Relaxed structures: SrAu2Al2

The outermost plane of Al on both faces of a (100) film of SrAu2Al2 was replaced by Ga, Ge or In. The film has 20 atoms in its cell. They relaxed, at the in-plane lattice that an earlier step gave it.

A (100) film of SrAu2Al2, about 9 Å thick (on the ordered crystal's own axes), relaxed in PBEsol:
20
Lattice="11.3094 0 0 0 4.3119 0 0 0 19.4679" pbc="T T F"
Al 2.728 0 6.573
Al 8.581 0 6.573
Au 1.395 2.156 6.612
Sr 5.655 2.156 6.602
Au 9.915 2.156 6.612
Au 4.265 0 8.615
Au 7.045 0 8.615
Sr 0 0 8.681
Al 2.83 2.156 8.721
Al 8.479 2.156 8.721
Al 2.825 0 10.747
Al 8.485 0 10.747
Sr 5.655 2.156 10.787
Au 1.39 2.156 10.853
Au 9.919 2.156 10.853
Sr 0 0 12.866
Au 4.26 0 12.856
Au 7.049 0 12.856
Al 2.927 2.156 12.895
Al 8.383 2.156 12.895

A (100) film of SrAu2Al2, about 9 Å thick (on the ordered crystal's own axes), relaxed in r2SCAN:
20
Lattice="11.3094 0 0 0 4.3119 0 0 0 19.4679" pbc="T T F"
Al 2.745 0 6.537
Al 8.564 0 6.537
Sr 5.655 2.156 6.543
Au 1.415 2.156 6.57
Au 9.895 2.156 6.57
Au 4.249 0 8.604
Au 7.06 0 8.604
Sr 0 0 8.67
Al 2.822 2.156 8.712
Al 8.488 2.156 8.712
Al 2.833 0 10.756
Al 8.477 0 10.756
Sr 5.655 2.156 10.798
Au 1.406 2.156 10.864
Au 9.904 2.156 10.864
Sr 0 0 12.925
Au 4.24 0 12.898
Au 7.07 0 12.898
Al 2.91 2.156 12.931
Al 8.4 2.156 12.931

A (100) film of SrAu2Al2, about 9 Å thick (on the ordered crystal's own axes), with Ga for the outermost Al, relaxed in PBEsol:
20
Lattice="11.3094 0 0 0 4.3119 0 0 0 19.3233" pbc="T T F"
Ga 2.789 0 6.412
Ga 8.521 0 6.412
Au 1.399 2.156 6.556
Sr 5.655 2.156 6.551
Au 9.91 2.156 6.556
Sr 0 0 8.551
Au 4.276 0 8.578
Au 7.033 0 8.578
Al 2.847 2.156 8.648
Al 8.462 2.156 8.648
Al 2.808 0 10.675
Al 8.502 0 10.675
Au 1.378 2.156 10.745
Au 9.931 2.156 10.745
Sr 5.655 2.156 10.773
Sr 0 0 12.772
Au 4.256 0 12.767
Au 7.054 0 12.767
Ga 2.866 2.156 12.911
Ga 8.443 2.156 12.911

A (100) film of SrAu2Al2, about 9 Å thick (on the ordered crystal's own axes), with Ga for the outermost Al, relaxed in r2SCAN:
20
Lattice="11.3094 0 0 0 4.3119 0 0 0 19.3233" pbc="T T F"
Ga 2.826 0 6.343
Ga 8.484 0 6.343
Au 1.427 2.156 6.513
Sr 5.655 2.156 6.481
Au 9.883 2.156 6.513
Sr 0 0 8.528
Au 4.26 0 8.567
Au 7.05 0 8.567
Al 2.841 2.156 8.641
Al 8.468 2.156 8.641
Al 2.813 0 10.682
Al 8.496 0 10.682
Au 1.395 2.156 10.757
Sr 5.655 2.156 10.795
Au 9.914 2.156 10.757
Sr 0 0 12.842
Au 4.228 0 12.811
Au 7.081 0 12.811
Ga 2.829 2.156 12.98
Ga 8.481 2.156 12.98

A (100) film of SrAu2Al2, about 9 Å thick (on the ordered crystal's own axes), with Ge for the outermost Al, relaxed in PBEsol:
20
Lattice="11.3094 0 0 0 4.3119 0 0 0 19.3233" pbc="T T F"
Ge 2.819 0 6.354
Ge 8.49 0 6.354
Au 1.446 2.156 6.517
Sr 5.655 2.156 6.532
Au 9.864 2.156 6.517
Sr 0 0 8.504
Au 4.245 0 8.571
Au 7.064 0 8.571
Al 2.84 2.156 8.626
Al 8.469 2.156 8.626
Al 2.814 0 10.697
Al 8.495 0 10.697
Au 1.41 2.156 10.752
Sr 5.655 2.156 10.819
Au 9.9 2.156 10.752
Sr 0 0 12.792
Au 4.209 0 12.806
Au 7.1 0 12.806
Ge 2.835 2.156 12.969
Ge 8.474 2.156 12.969

A (100) film of SrAu2Al2, about 9 Å thick (on the ordered crystal's own axes), with Ge for the outermost Al, relaxed in r2SCAN:
20
Lattice="11.3094 0 0 0 4.3119 0 0 0 19.3233" pbc="T T F"
Ge 2.868 0 6.315
Ge 8.441 0 6.315
Au 1.479 2.156 6.475
Sr 5.655 2.156 6.456
Au 9.83 2.156 6.475
Sr 0 0 8.467
Au 4.234 0 8.585
Au 7.075 0 8.585
Al 2.841 2.156 8.608
Al 8.468 2.156 8.608
Al 2.813 0 10.715
Al 8.496 0 10.715
Au 1.421 2.156 10.738
Au 9.889 2.156 10.738
Sr 5.655 2.156 10.856
Au 4.175 0 12.848
Au 7.134 0 12.848
Sr 0 0 12.868
Ge 2.786 2.156 13.008
Ge 8.523 2.156 13.008

A (100) film of SrAu2Al2, about 9 Å thick (on the ordered crystal's own axes), with In for the outermost Al, relaxed in PBEsol:
20
Lattice="11.3094 0 0 0 4.3119 0 0 0 19.3233" pbc="T T F"
In 2.927 0 6.02
In 8.382 0 6.02
Sr 5.655 2.156 6.5
Au 1.355 2.156 6.588
Au 9.954 2.156 6.588
Sr 0 0 8.606
Au 4.268 0 8.574
Au 7.041 0 8.574
Al 2.854 2.156 8.631
Al 8.455 2.156 8.631
Al 2.801 0 10.692
Al 8.509 0 10.692
Au 1.387 2.156 10.749
Sr 5.655 2.156 10.718
Au 9.923 2.156 10.749
Au 4.3 0 12.735
Au 7.01 0 12.735
Sr 0 0 12.823
In 2.728 2.156 13.303
In 8.582 2.156 13.303

A (100) film of SrAu2Al2, about 9 Å thick (on the ordered crystal's own axes), with In for the outermost Al, relaxed in r2SCAN:
20
Lattice="11.3094 0 0 0 4.3119 0 0 0 19.3233" pbc="T T F"
In 2.921 0 5.934
In 8.389 0 5.934
Sr 5.655 2.156 6.426
Au 1.367 2.156 6.577
Au 9.942 2.156 6.577
Au 4.246 0 8.531
Au 7.064 0 8.531
Sr 0 0 8.626
Al 2.848 2.156 8.637
Al 8.461 2.156 8.637
Al 2.807 0 10.686
Al 8.503 0 10.686
Sr 5.655 2.156 10.697
Au 1.409 2.156 10.792
Au 9.901 2.156 10.792
Au 4.288 0 12.746
Au 7.022 0 12.746
Sr 0 0 12.897
In 2.734 2.156 13.39
In 8.575 2.156 13.39
